Relaxed structures: Cd2Zn5S7

In Cd2Zn5S7, one Cd atom in 4 (site 1 of 2) was replaced by Mg, Sb or Au. All runs used one cell of 28 atoms, in which the atoms and the lattice relaxed.

Cd2Zn5S7 (Cm), relaxed in r2SCAN:
{"group": "Cm", "cell": {"a": 12.964, "b": 3.888, "c": 11.764, "beta": 95.92}, "sites": [["Cd", "2a", 0.2118, 0.5, 0.8553], ["Cd", "2a", 0.3581, 0.5, 0.4338], ["S", "2a", 0.025, 0.5, 0.9014], ["S", "2a", 0.1105, 0, 0.1771], ["S", "2a", 0.1666, 0.5, 0.4604], ["S", "2a", 0.2544, 0, 0.7322], ["S", "2a", 0.3239, 0.5, 0.0442], ["S", "2a", 0.3984, 0, 0.3099], ["S", "2a", 0.4726, 0.5, 0.6216], ["Zn", "2a", 0.073, 0.5, 0.2788], ["Zn", "2a", 0.1401, 0, 0.5656], ["Zn", "2a", 0.2859, 0, 0.1431], ["Zn", "2a", 0.4323, 0, 0.7198], ["Zn", "2a", 0.4976, 0.5, 0.0069]]}

Cd2Zn5S7 (Cm), relaxed in PBEsol:
{"group": "Cm", "cell": {"a": 12.872, "b": 3.862, "c": 11.678, "beta": 95.91}, "sites": [["Cd", "2a", 0.2119, 0.5, 0.8555], ["Cd", "2a", 0.3581, 0.5, 0.4336], ["S", "2a", 0.0253, 0.5, 0.9012], ["S", "2a", 0.1104, 0, 0.1772], ["S", "2a", 0.1669, 0.5, 0.4606], ["S", "2a", 0.2541, 0, 0.7327], ["S", "2a", 0.3239, 0.5, 0.0441], ["S", "2a", 0.3983, 0, 0.3102], ["S", "2a", 0.4721, 0.5, 0.6211], ["Zn", "2a", 0.0731, 0.5, 0.2789], ["Zn", "2a", 0.1401, 0, 0.5656], ["Zn", "2a", 0.2858, 0, 0.143], ["Zn", "2a", 0.4322, 0, 0.7196], ["Zn", "2a", 0.4978, 0.5, 0.0066]]}

Cd2Zn5S7 (started in Cm), relaxed in HSE06:
28
Lattice="-6.515 1.9563 0.0078 -0.0001 7.8248 0.0006 1.1982 3.9115 -11.7537" pbc="T T T"
Zn 1.162 3.911 -11.68
Zn 1.162 7.824 -11.68
S -1.15 7.824 -11.237
S -1.15 11.737 -11.236
Zn -1.761 5.868 -10.069
Zn -1.761 9.78 -10.069
S -4.092 5.868 -9.664
S -4.092 9.78 -9.664
Zn -4.7 7.824 -8.463
Zn -4.7 11.737 -8.462
S -0.502 5.868 -8.1
S -0.502 9.78 -8.099
Cd -1.171 3.912 -6.664
Cd -1.171 7.824 -6.663
S -3.686 3.912 -6.33
S -3.686 7.825 -6.33
Zn -4.169 5.868 -5.093
Zn -4.169 9.781 -5.093
S 0.084 3.912 -4.463
S 0.084 7.825 -4.462
Zn -0.551 1.956 -3.299
Zn -0.551 5.868 -3.298
S -2.888 5.868 -3.125
S -2.888 9.781 -3.124
Cd -3.578 3.912 -1.693
Cd -3.578 7.824 -1.693
S -6.06 3.913 -1.16
S -6.06 7.825 -1.16

Mg substituting for Cd (site 1 of 2) in Cd2Zn5S7 (Cm), 1 in 4, relaxed in r2SCAN:
28
Lattice="-6.4658 1.9402 0.0074 -0.0001 7.7606 0.0001 1.1888 3.8802 -11.666" pbc="T T T"
Zn 1.146 3.882 -11.583
Zn 1.143 7.759 -11.6
S -1.148 7.758 -11.141
S -1.144 11.644 -11.115
Zn -1.752 5.827 -9.96
Zn -1.753 9.694 -9.972
S -4.074 5.821 -9.581
S -4.07 9.7 -9.6
Zn -4.667 7.767 -8.389
Zn -4.683 11.635 -8.4
S -0.501 5.874 -7.997
S -0.516 9.647 -8.004
Cd -1.154 3.88 -6.612
Mg -1.155 7.76 -6.626
S -3.665 3.881 -6.291
S -3.589 7.76 -6.305
Zn -4.119 5.832 -5.069
Zn -4.138 9.689 -5.077
S 0.066 7.756 -4.495
S 0.11 3.885 -4.421
Zn -0.54 1.928 -3.299
Zn -0.536 5.833 -3.287
S -2.854 5.824 -3.113
S -2.863 9.698 -3.126
Cd -3.559 3.878 -1.684
Cd -3.548 7.764 -1.665
S -6.037 3.873 -1.161
S -6.029 7.767 -1.152

Mg substituting for Cd (site 1 of 2) in Cd2Zn5S7 (Cm), 1 in 4, relaxed in PBEsol:
28
Lattice="-6.424 1.9278 0.0072 -0.0004 7.7099 0 1.1807 3.8549 -11.5908" pbc="T T T"
Zn 1.141 3.856 -11.511
Zn 1.139 7.708 -11.525
S -1.14 7.708 -11.074
S -1.137 11.567 -11.053
Zn -1.742 5.788 -9.904
Zn -1.742 9.632 -9.913
S -4.047 5.783 -9.521
S -4.043 9.637 -9.536
Zn -4.638 7.715 -8.338
Zn -4.649 11.56 -8.346
S -0.5 5.83 -7.953
S -0.51 9.59 -7.957
Cd -1.146 3.855 -6.574
Mg -1.151 7.71 -6.576
S -3.58 7.71 -6.261
S -3.637 3.856 -6.249
Zn -4.097 5.792 -5.035
Zn -4.112 9.628 -5.04
S 0.069 7.706 -4.452
S 0.101 3.858 -4.397
Zn -0.537 1.918 -3.273
Zn -0.535 5.792 -3.264
S -2.84 5.786 -3.089
S -2.847 9.635 -3.1
Cd -3.534 3.853 -1.672
Cd -3.527 7.713 -1.656
S -5.991 3.85 -1.152
S -5.985 7.715 -1.146

Mg substituting for Cd (site 1 of 2) in Cd2Zn5S7 (Cm), 1 in 4, relaxed in HSE06:
28
Lattice="-6.498 1.9518 0.006 -0.0001 7.8069 0.0005 1.192 3.9027 -11.7175" pbc="T T T"
Zn 1.15 7.804 -11.658
Zn 1.152 3.905 -11.641
S -1.156 7.804 -11.197
S -1.153 11.713 -11.171
Zn -1.761 5.862 -10.006
Zn -1.762 9.751 -10.017
S -4.099 5.855 -9.622
S -4.094 9.758 -9.641
Zn -4.693 7.813 -8.421
Zn -4.708 11.703 -8.43
S -0.511 5.909 -8.024
S -0.525 9.704 -8.03
Cd -1.162 3.903 -6.653
Mg -1.164 7.806 -6.66
S -3.674 3.904 -6.313
S -3.599 7.806 -6.327
Zn -4.14 5.866 -5.085
Zn -4.16 9.747 -5.093
S 0.098 3.907 -4.456
S 0.057 7.802 -4.526
Zn -0.548 1.94 -3.319
Zn -0.545 5.866 -3.308
S -2.877 5.859 -3.109
S -2.886 9.755 -3.123
Cd -3.572 3.9 -1.69
Cd -3.563 7.809 -1.671
S -6.054 3.897 -1.175
S -6.048 7.814 -1.167

Sb substituting for Cd (site 1 of 2) in Cd2Zn5S7 (Cm), 1 in 4, spin-polarized, relaxed in r2SCAN:
28
Lattice="-6.5328 1.92 -0.0077 0.0172 7.7378 -0.0134 1.1895 3.8922 -11.8397" pbc="T T T"
Zn 1.14 3.912 -11.773
Zn 1.175 7.781 -11.731
S -1.145 7.789 -11.379
S -1.152 11.648 -11.385
Zn -1.824 5.861 -10.259
Zn -1.718 9.719 -10.161
S -4.123 5.831 -9.785
S -4.061 9.723 -9.777
Zn -4.74 7.797 -8.661
Zn -4.744 11.635 -8.569
S -0.53 5.804 -8.311
S -0.486 9.619 -8.218
Cd -1.146 3.824 -6.758
S -3.69 3.893 -6.438
Sb -1.339 7.344 -6.358
S -3.976 7.759 -6.437
Zn -4.097 9.74 -5.162
Zn -4.213 5.778 -5.149
S 0.079 3.87 -4.5
S 0.309 7.766 -4.23
Zn -0.521 5.785 -3.281
Zn -0.502 1.988 -3.244
S -2.872 5.83 -3.22
S -2.804 9.673 -3.206
Cd -3.568 3.886 -1.756
Cd -3.596 7.756 -1.751
S -6.068 7.721 -1.163
S -6.038 3.89 -1.141

Sb substituting for Cd (site 1 of 2) in Cd2Zn5S7 (Cm), 1 in 4, spin-polarized, relaxed in PBEsol:
28
Lattice="-6.4874 1.91 -0.0074 0.0131 7.684 -0.0068 1.1764 3.8546 -11.7373" pbc="T T T"
Zn 1.131 3.872 -11.677
Zn 1.162 7.717 -11.631
S -1.143 7.725 -11.277
S -1.15 11.55 -11.276
Zn -1.818 5.806 -10.169
Zn -1.713 9.636 -10.058
S -4.103 5.777 -9.699
S -4.039 9.653 -9.69
Zn -4.71 7.735 -8.59
Zn -4.725 11.544 -8.484
S -0.525 5.749 -8.24
S -0.503 9.512 -8.106
Cd -1.137 3.802 -6.701
S -3.657 3.87 -6.387
S -3.964 7.713 -6.377
Sb -1.341 7.285 -6.287
Zn -4.176 5.741 -5.107
Zn -4.068 9.678 -5.115
S 0.078 3.841 -4.468
S 0.299 7.719 -4.195
Zn -0.52 5.744 -3.265
Zn -0.508 1.981 -3.217
S -2.853 5.794 -3.188
S -2.8 9.608 -3.162
Cd -3.544 3.866 -1.737
Cd -3.573 7.698 -1.724
S -6.025 7.671 -1.159
S -5.993 3.866 -1.133

Sb substituting for Cd (site 1 of 2) in Cd2Zn5S7 (Cm), 1 in 4, spin-polarized, relaxed in HSE06:
28
Lattice="-6.5652 1.9341 -0.0113 0.0169 7.7937 -0.0106 1.1873 3.9159 -11.8795" pbc="T T T"
Zn 1.143 3.938 -11.821
Zn 1.178 7.835 -11.781
S -1.157 7.841 -11.419
S -1.164 11.728 -11.427
Zn -1.835 5.897 -10.293
Zn -1.733 9.786 -10.193
S -4.15 5.872 -9.819
S -4.093 9.789 -9.81
Zn -4.766 7.849 -8.683
Zn -4.774 11.716 -8.593
S -0.543 5.836 -8.321
S -0.497 9.687 -8.236
Cd -1.16 3.838 -6.791
S -3.701 3.919 -6.455
S -3.978 7.813 -6.45
Sb -1.351 7.382 -6.392
Zn -4.237 5.817 -5.16
Zn -4.125 9.811 -5.168
S 0.065 3.899 -4.531
S 0.283 7.823 -4.266
Zn -0.516 2.005 -3.264
Zn -0.53 5.827 -3.299
S -2.897 5.87 -3.212
S -2.836 9.747 -3.194
Cd -3.583 3.917 -1.754
Cd -3.606 7.81 -1.754
S -6.06 3.92 -1.16
S -6.084 7.78 -1.18

Au substituting for Cd (site 1 of 2) in Cd2Zn5S7 (Cm), 1 in 4, relaxed in r2SCAN:
28
Lattice="-6.4608 1.9314 0.0383 -0.0101 7.6919 -0.0042 1.24 3.8507 -11.769" pbc="T T T"
Zn 1.209 3.852 -11.682
Zn 1.195 7.696 -11.692
S -1.099 7.699 -11.236
S -1.096 11.549 -11.229
Zn -1.693 5.782 -10.05
Zn -1.711 9.622 -10.064
S -4.022 9.625 -9.656
S -4.009 5.781 -9.643
Zn -4.644 11.544 -8.451
Zn -4.599 7.707 -8.425
S -0.448 5.803 -8.09
S -0.483 9.591 -8.103
Au -1.136 7.683 -6.693
Cd -1.141 3.85 -6.634
S -3.646 3.857 -6.326
S -3.599 7.707 -6.326
Zn -4.099 5.796 -5.088
Zn -4.151 9.61 -5.102
S 0.123 3.849 -4.453
S 0.072 7.689 -4.504
Zn -0.533 1.904 -3.317
Zn -0.531 5.788 -3.307
S -2.864 9.621 -3.152
S -2.845 5.773 -3.129
Cd -3.557 3.845 -1.682
Cd -3.551 7.702 -1.679
S -6.029 3.853 -1.135
S -6.023 7.703 -1.13

Au substituting for Cd (site 1 of 2) in Cd2Zn5S7 (Cm), 1 in 4, relaxed in PBEsol:
28
Lattice="-6.4126 1.9172 0.0363 -0.0084 7.6411 -0.0035 1.2282 3.8245 -11.6796" pbc="T T T"
Zn 1.202 3.825 -11.596
Zn 1.189 7.644 -11.605
S -1.091 7.647 -11.154
S -1.087 11.471 -11.147
Zn -1.681 5.742 -9.972
Zn -1.699 9.557 -9.987
S -3.983 5.741 -9.57
S -3.994 9.559 -9.582
Zn -4.574 7.653 -8.36
Zn -4.612 11.467 -8.387
S -0.454 5.774 -8.019
S -0.483 9.52 -8.034
Cd -1.132 3.825 -6.596
Au -1.129 7.644 -6.625
S -3.616 3.828 -6.279
S -3.563 7.653 -6.281
Zn -4.071 5.755 -5.053
Zn -4.119 9.542 -5.065
S 0.065 7.638 -4.479
S 0.115 3.823 -4.428
Zn -0.528 1.891 -3.293
Zn -0.527 5.748 -3.284
S -2.828 5.734 -3.102
S -2.845 9.555 -3.124
Cd -3.527 3.818 -1.669
Cd -3.521 7.65 -1.664
S -5.978 3.826 -1.131
S -5.972 7.649 -1.126

Au substituting for Cd (site 1 of 2) in Cd2Zn5S7 (Cm), 1 in 4, relaxed in HSE06:
28
Lattice="-6.4979 1.9404 0.0323 -0.0062 7.7411 -0.0051 1.2386 3.8774 -11.8125" pbc="T T T"
Zn 1.208 3.879 -11.734
Zn 1.198 7.747 -11.746
S -1.11 7.75 -11.286
S -1.108 11.626 -11.277
Zn -1.716 5.823 -10.096
Zn -1.729 9.683 -10.111
S -4.047 5.82 -9.681
S -4.053 9.686 -9.697
Zn -4.662 11.616 -8.478
Zn -4.624 7.759 -8.449
S -0.464 5.847 -8.113
S -0.489 9.652 -8.131
Cd -1.152 3.875 -6.666
Au -1.142 7.743 -6.743
S -3.656 3.877 -6.346
S -3.609 7.752 -6.346
Zn -4.125 5.829 -5.101
Zn -4.173 9.667 -5.111
S 0.11 3.872 -4.485
S 0.064 7.736 -4.538
Zn -0.543 1.913 -3.337
Zn -0.541 5.826 -3.328
S -2.871 5.808 -3.122
S -2.885 9.678 -3.143
Cd -3.575 3.867 -1.69
Cd -3.569 7.748 -1.685
S -6.051 3.873 -1.154
S -6.046 7.749 -1.149
